Relaxed structures: VCoSi

In VCoSi, a fraction x of the Si atoms was replaced by Sn. Every composition used one cell of 12 atoms with 4 of these sites, and the atoms and the lattice relaxed.

VCoSi (F-43m), relaxed in PW91 (GPAW):
{"group": "F-43m", "cell": {"a": 5.426}, "sites": [["Co", "4a", 0, 0, 0], ["Si", "4c", 0.25, 0.25, 0.25], ["V", "4d", 0.25, 0.25, 0.75]]}

V2Co2SnSi (P-4m2), relaxed in PBE (VASP):
{"group": "P-4m2", "cell": {"a": 3.964, "c": 5.636}, "sites": [["Co", "2g", 0, 0.5, 0.2694], ["Si", "1c", 0.5, 0.5, 0.5], ["Sn", "1a", 0, 0, 0], ["V", "1b", 0.5, 0.5, 0], ["V", "1d", 0, 0, 0.5]]}

V2Co2SnSi (P-4m2), relaxed in PW91 (GPAW):
{"group": "P-4m2", "cell": {"a": 3.967, "c": 5.64}, "sites": [["Co", "2g", 0, 0.5, 0.2688], ["Si", "1c", 0.5, 0.5, 0.5], ["Sn", "1a", 0, 0, 0], ["V", "1b", 0.5, 0.5, 0], ["V", "1d", 0, 0, 0.5]]}

V4Co4Sn3Si (P-43m), relaxed in PBE (VASP):
{"group": "P-43m", "cell": {"a": 5.711}, "sites": [["Co", "4e", 0.2609, 0.2609, 0.2609], ["Si", "1b", 0.5, 0.5, 0.5], ["Sn", "3d", 0, 0, 0.5], ["V", "1a", 0, 0, 0], ["V", "3c", 0, 0.5, 0.5]]}

VCoSn (F-43m), relaxed in PBE (VASP):
{"group": "F-43m", "cell": {"a": 5.806}, "sites": [["Co", "4a", 0, 0, 0], ["Sn", "4c", 0.25, 0.25, 0.25], ["V", "4d", 0.25, 0.25, 0.75]]}
